Monoclinic Ti9MnO20 from first principles

The starting structure is that of TiSn9O20 (C2/m), with Ti replaced by Mn, and Sn replaced by Ti.

Method
VASP relaxed the atoms and the lattice in PBE+U, with PBE PAW potentials (O, Ti_pv, Mn_pv), a 520 eV cutoff, Gaussian smearing of 0.05 eV, U = 3.9 eV on Mn d and 4×4×3 k-points along the computed cell's own vectors. r2SCAN was run once at that geometry, with no U, from the same starting spins. The spins are collinear and spin–orbit coupling is left out, so no moment has an orbital part. An atom's moment is the part within a sphere round it, so the atoms' moments needn't add up to the cell's. In a test, such moments on V to Ni lay typically 0.2 to 0.4 μB from measured ordered moments.

Computing times, on virtual CPUs of a shared server
Method | k-points | Work | Runs | Total CPU time
PBE+U (VASP) | 4×4×3 | 1 cell of 30 atoms, relaxed | 2 | 96 min
r2SCAN (VASP) | 4×4×3 | 1 cell of 30 atoms, fixed geometry | 1 | 1.8 h
A total includes any relaxation, mostly from another method's geometry, and further runs for band edges, spin states, other properties or references, whose cells and meshes can differ.

The PBE+U formation energy is against the pure elements, each relaxed by the same method but with no U on Mn. It includes the fitted corrections of Wang et al. (2021) that the Materials Project uses: −0.687 eV for each O and −1.668 eV for each Mn. In a test on known compounds, such values lay typically 0.05 eV per atom from measured enthalpies, and over 0.18 in one case of ten. It doesn't show whether the crystal is stable against other compounds.

Structure
The crystal is monoclinic, C2/m (No. 12), with a = 13.558 Å, b = 6.546 Å, c = 7.203 Å, β = 94.6°. These and the sites are of the conventional cell, and the computed one has 30 atoms.

Element | Site | Position | Spin moment in PBE+U (μB) | Spin moment in r2SCAN (μB)
O | 4g | 0, 0.3007, 0 | −0.04 | −0.01
O | 8j | 0.1000, 0.1951, 0.5982 | 0.00 | 0.00
O | 4i | 0.3384, 0, 0.1440 | 0.00 | 0.00
O | 4i | 0.0595, 0, 0.2523 | −0.02 | 0.01
O | 4i | 0.8637, 0, 0.0564 | −0.02 | 0.01
O | 4i | 0.2602, 0, 0.4557 | 0.00 | 0.00
O | 4i | 0.5388, 0, 0.3437 | 0.00 | 0.00
O | 8j | 0.2004, 0.3055, 0.1992 | 0.00 | 0.00
Ti | 2c | 0, 0, 1/2 | 0.01 | 0.01
Ti | 4i | 0.1997, 0, 0.2093 | 0.01 | 0.01
Ti | 4i | 0.4005, 0, 0.4018 | 0.00 | 0.00
Ti | 4i | 0.6013, 0, 0.0973 | 0.01 | 0.01
Ti | 4i | 0.1968, 0, 0.7102 | 0.01 | 0.01
Mn | 2a | 0, 0, 0 | 3.08 | 2.85

Results
Property | Method and value
Net spin moment of the 30-atom cell | PBE+U gives 3.00 μB, r2SCAN gives 3.00 μB
Formation energy | PBE+U gives −3.299 eV/atom
Volume | PBE+U gives 10.62 Å³ per atom

In PBE+U the state given has parallel spins, and a gap at the computed k-points. Its spins started with sizes of 0.6 μB on Ti and 5 μB on Mn. The crystal was relaxed from a start with parallel spins. No other order was tried, so the true one is left open. The relaxation kept the symmetry of the atoms and their starting spins. Any distortions of under 0.02 Å were then averaged out.